Relaxed structures: Sc2GaAlN4

Biaxial strain was applied to Sc2GaAlN4 in the (0001) plane. Positive strain is tensile. Indices refer to the conventional cell of the ordered crystal (P3m1). The atoms and the rest of the lattice relaxed, so that the only stress is the imposed one.

Sc2GaAlN4 (P3m1), relaxed in PBEsol (Quantum ESPRESSO):
{"group": "P3m1", "cell": {"a": 3.318, "c": 10.477}, "sites": [["Al", "1a", 0, 0, 0.4945], ["Ga", "1b", "1/3", "2/3", 0.2607], ["N", "1a", 0, 0, 0.2066], ["N", "1a", 0, 0, 0.674], ["N", "1b", "1/3", "2/3", 0.4487], ["N", "1b", "1/3", "2/3", 0.9367], ["Sc", "1a", 0, 0, 0.0032], ["Sc", "1b", "1/3", "2/3", 0.7357]]}

Sc2GaAlN4 (P3m1), -1% biaxial strain in the (0001) plane, relaxed in PBEsol (Quantum ESPRESSO):
{"group": "P3m1", "cell": {"a": 3.285, "c": 10.589}, "sites": [["Al", "1a", 0, 0, 0.4948], ["Ga", "1b", "1/3", "2/3", 0.2615], ["N", "1a", 0, 0, 0.2059], ["N", "1a", 0, 0, 0.6724], ["N", "1b", "1/3", "2/3", 0.4474], ["N", "1b", "1/3", "2/3", 0.936], ["Sc", "1a", 0, 0, 0.0049], ["Sc", "1b", "1/3", "2/3", 0.7372]]}

Sc2GaAlN4 (P3m1), -2% biaxial strain in the (0001) plane, relaxed in PBEsol (Quantum ESPRESSO):
{"group": "P3m1", "cell": {"a": 3.251, "c": 10.691}, "sites": [["Al", "1a", 0, 0, 0.495], ["Ga", "1b", "1/3", "2/3", 0.2623], ["N", "1a", 0, 0, 0.2052], ["N", "1a", 0, 0, 0.6709], ["N", "1b", "1/3", "2/3", 0.4463], ["N", "1b", "1/3", "2/3", 0.9354], ["Sc", "1a", 0, 0, 0.0064], ["Sc", "1b", "1/3", "2/3", 0.7385]]}

Sc2GaAlN4 (P3m1), -3% biaxial strain in the (0001) plane, relaxed in PBEsol (Quantum ESPRESSO):
{"group": "P3m1", "cell": {"a": 3.218, "c": 10.785}, "sites": [["Al", "1a", 0, 0, 0.4953], ["Ga", "1b", "1/3", "2/3", 0.263], ["N", "1a", 0, 0, 0.2046], ["N", "1a", 0, 0, 0.6696], ["N", "1b", "1/3", "2/3", 0.4452], ["N", "1b", "1/3", "2/3", 0.9348], ["Sc", "1a", 0, 0, 0.0078], ["Sc", "1b", "1/3", "2/3", 0.7398]]}

Sc2GaAlN4 (P3m1), -3% biaxial strain in the (0001) plane, other dimensions held, relaxed in PBEsol (Quantum ESPRESSO):
{"group": "P3m1", "cell": {"a": 3.218, "c": 10.477}, "sites": [["Al", "1a", 0, 0, 0.4942], ["Ga", "1b", "1/3", "2/3", 0.2617], ["N", "1a", 0, 0, 0.206], ["N", "1a", 0, 0, 0.6712], ["N", "1b", "1/3", "2/3", 0.4468], ["N", "1b", "1/3", "2/3", 0.9357], ["Sc", "1a", 0, 0, 0.0064], ["Sc", "1b", "1/3", "2/3", 0.7381]]}
